Relaxed structures: Mg2Cd2HgTe5

One point defect at a time was put into Mg2Cd2HgTe5: Mg vacancy; Te-on-Cd antisite; Te vacancy (next to 2 Cd and 2 Mg). The perfect cell has 30 atoms. Its lattice was held, and the atoms relaxed.

Mg2Cd2HgTe5 (C2), relaxed in PBEsol:
{"group": "C2", "cell": {"a": 14.445, "b": 6.467, "c": 10.224, "beta": 134.78}, "sites": [["Cd", "4c", 0.1998, 0.1006, 0.1003], ["Hg", "2b", 0, 0.0997, 0.5], ["Mg", "4c", 0.1004, 0.5986, 0.3003], ["Te", "2a", 0, 0.3543, 0], ["Te", "4c", 0.0991, 0.848, 0.8007], ["Te", "4c", 0.2014, 0.3508, 0.5992]]}

A neutral Mg vacancy in Mg2Cd2HgTe5 (C2), 30-atom cell, relaxed in r2SCAN:
29
Lattice="7.2994 0 7.2665 7.3174 0 -7.2845 -0.009 9.7844 7.2755" pbc="T T T"
Cd 6.558 0.698 -5.03
Te 5.817 2.135 -2.71
Cd 7.989 3.883 -2.212
Te 10.23 2.279 -1.43
Te 7.325 5.596 -0.02
Mg 9.439 0.578 0.696
Mg 2.239 3.86 0.719
Mg 9.537 7.211 0.692
Te 4.437 2.18 1.23
Te 11.695 5.53 1.423
Cd 6.523 3.871 2.131
Te 8.763 2.259 2.875
Te 1.461 5.534 2.88
Te 8.777 8.8 2.887
Hg 3.664 0.803 3.524
Hg 11.058 3.806 3.643
Hg 3.601 7.263 3.756
Te 5.824 5.522 4.363
Cd 8.079 0.586 5.107
Cd 8.02 7.212 5.135
Te 10.237 5.532 5.827
Te 3.071 8.94 5.919
Mg 5.111 3.895 6.54
Mg 12.407 7.173 6.535
Te 7.157 8.929 7.199
Te 7.301 2.303 7.28
Te 11.659 8.803 8.704
Cd 6.576 7.243 9.382
Te 5.808 8.807 11.642

A neutral Mg vacancy in Mg2Cd2HgTe5 (C2), 30-atom cell, relaxed in PBEsol:
29
Lattice="7.2461 0 7.2122 7.2667 0 -7.2328 -0.0103 9.7008 7.2225" pbc="T T T"
Cd 6.499 0.702 -4.968
Te 5.75 2.089 -2.644
Cd 7.916 3.838 -2.211
Te 10.147 2.253 -1.454
Te 7.28 5.528 -0.023
Mg 9.343 0.564 0.677
Mg 2.245 3.81 0.737
Mg 9.482 7.164 0.671
Te 4.445 2.108 1.174
Te 11.623 5.482 1.433
Cd 6.469 3.827 2.111
Te 8.697 2.247 2.864
Te 1.448 5.503 2.875
Te 8.709 8.735 2.872
Hg 3.647 0.786 3.479
Hg 10.974 3.775 3.628
Hg 3.576 7.204 3.734
Te 5.784 5.482 4.314
Cd 8.038 0.579 5.078
Cd 7.952 7.16 5.1
Te 10.147 5.487 5.781
Te 3.103 8.913 5.874
Mg 5.074 3.859 6.49
Mg 12.322 7.114 6.482
Te 7.032 8.879 7.116
Te 7.251 2.263 7.243
Te 11.572 8.734 8.652
Cd 6.538 7.193 9.3
Te 5.782 8.746 11.542

A neutral Te-on-Cd antisite in Mg2Cd2HgTe5 (C2), 30-atom cell, relaxed in r2SCAN:
30
Lattice="7.2994 0 7.2665 7.3174 0 -7.2845 -0.009 9.7844 7.2755" pbc="T T T"
Cd 6.553 0.823 -5.115
Te 5.849 2.302 -2.798
Cd 8.064 3.945 -2.129
Te 10.234 2.288 -1.381
Mg 5.107 0.693 -0.661
Te 7.276 5.626 0.021
Mg 9.495 0.589 0.736
Mg 9.437 7.199 0.782
Te 4.324 2.358 1.418
Te 11.596 5.542 1.394
Cd 6.54 3.93 2.182
Te 8.926 2.468 2.7
Te 1.447 5.563 2.943
Te 8.675 8.833 2.892
Hg 3.48 0.794 3.605
Hg 3.801 7.017 3.558
Hg 11.121 4.133 3.798
Te 8.286 0.104 4.291
Te 5.917 5.427 4.471
Cd 8.022 7.215 5.103
Te 3.138 8.629 5.876
Te 10.209 5.629 5.978
Mg 12.408 7.232 6.615
Mg 5.147 3.817 6.656
Te 7.313 2.303 7.256
Te 7.266 8.862 7.288
Mg 9.353 3.906 8.052
Te 11.69 8.847 8.751
Cd 6.523 7.113 9.388
Te 5.583 8.688 11.55

A neutral Te-on-Cd antisite in Mg2Cd2HgTe5 (C2), 30-atom cell, relaxed in PBEsol:
30
Lattice="7.2461 0 7.2122 7.2667 0 -7.2328 -0.0103 9.7008 7.2225" pbc="T T T"
Cd 6.513 0.832 -5.066
Te 5.813 2.312 -2.791
Cd 8.025 3.907 -2.111
Te 10.145 2.24 -1.352
Mg 5.053 0.703 -0.666
Te 7.227 5.563 0.017
Mg 9.4 0.546 0.779
Mg 9.363 7.151 0.781
Te 4.288 2.35 1.421
Te 11.524 5.495 1.376
Cd 6.487 3.906 2.167
Te 8.884 2.512 2.656
Te 1.432 5.52 2.93
Te 8.613 8.779 2.887
Hg 3.78 6.94 3.541
Hg 3.476 0.789 3.591
Hg 11.04 4.128 3.774
Te 8.235 0.128 4.201
Te 5.877 5.37 4.449
Cd 7.96 7.151 5.054
Te 3.09 8.559 5.799
Te 10.128 5.597 5.939
Mg 5.12 3.739 6.621
Mg 12.328 7.188 6.572
Te 7.283 2.188 7.141
Te 7.185 8.764 7.223
Mg 9.25 3.859 7.988
Te 11.622 8.774 8.722
Cd 6.475 7.047 9.317
Te 5.552 8.622 11.448

A neutral Te vacancy (next to 2 Cd and 2 Mg) in Mg2Cd2HgTe5 (C2), 30-atom cell, relaxed in r2SCAN:
29
Lattice="7.2994 0 7.2665 7.3174 0 -7.2845 -0.009 9.7844 7.2755" pbc="T T T"
Cd 6.649 0.564 -5.095
Te 5.838 2.29 -2.94
Cd 8.045 3.954 -2.193
Te 10.242 2.235 -1.516
Mg 4.693 0.904 -0.875
Te 7.308 5.611 -0.009
Mg 2.224 3.874 0.737
Mg 9.924 0.904 0.857
Mg 9.47 7.175 0.89
Te 11.741 5.61 1.356
Te 4.375 2.235 1.498
Cd 6.572 3.954 2.175
Te 1.363 5.541 2.812
Te 8.779 2.29 2.922
Te 8.632 8.621 3.205
Hg 3.65 0.363 3.633
Hg 10.958 4.114 3.624
Hg 3.65 6.939 3.633
Te 5.936 5.541 4.454
Cd 7.968 0.564 5.077
Te 10.175 5.61 5.893
Cd 7.774 7.4 5.928
Te 2.879 8.705 5.879
Mg 12.447 7.175 6.359
Mg 5.075 3.874 6.53
Te 7.299 2.27 7.267
Cd 6.825 7.4 8.605
Te 11.72 8.705 8.654
Te 5.967 8.621 11.328

A neutral Te vacancy (next to 2 Cd and 2 Mg) in Mg2Cd2HgTe5 (C2), 30-atom cell, relaxed in PBEsol:
29
Lattice="7.2461 0 7.2122 7.2667 0 -7.2328 -0.0103 9.7008 7.2225" pbc="T T T"
Cd 6.595 0.562 -5.053
Te 5.798 2.281 -2.927
Cd 7.987 3.926 -2.192
Te 10.154 2.213 -1.521
Mg 4.728 0.84 -0.848
Te 7.256 5.547 -0.01
Mg 2.213 3.841 0.723
Mg 9.785 0.84 0.828
Mg 9.399 7.114 0.903
Te 11.682 5.576 1.367
Te 4.358 2.213 1.501
Cd 6.526 3.926 2.171
Te 1.35 5.515 2.789
Te 8.715 2.281 2.906
Te 8.559 8.558 3.214
Hg 3.623 0.38 3.606
Hg 10.879 4.056 3.596
Hg 3.623 6.906 3.606
Te 5.897 5.515 4.423
Cd 7.918 0.562 5.032
Te 10.077 5.576 5.825
Te 2.847 8.619 5.826
Cd 7.714 7.347 5.875
Mg 12.36 7.114 6.288
Mg 5.033 3.841 6.489
Te 7.246 2.229 7.212
Cd 6.778 7.347 8.55
Te 11.645 8.619 8.598
Te 5.933 8.558 11.211
